Relaxed structures: WO3

One point defect at a time was put into WO3: W vacancy; H interstitial. The perfect cell has 32 atoms. Its lattice was held, and the atoms relaxed.

A neutral W vacancy in WO3 (P4/nmm), 32-atom cell, spin-polarized, relaxed in PBE (VASP):
{"group": "I4mm", "cell": {"a": 10.732, "c": 7.968}, "sites": [["O", "2a", 0, 0, 0.4831], ["O", "2a", 0, 0, 0.9612], ["O", "4b", 0, 0.5, 0.4999], ["O", "8c", 0.1243, 0.1243, 0.7459], ["O", "8c", 0.1248, 0.1248, 0.2471], ["O", "8c", 0.2448, 0.2448, 0.5107], ["O", "16e", 0.1241, 0.3754, 0.7546], ["W", "2a", 0, 0, 0.7088], ["W", "4b", 0, 0.5, 0.2218], ["W", "8c", 0.2387, 0.2387, 0.2834]]}
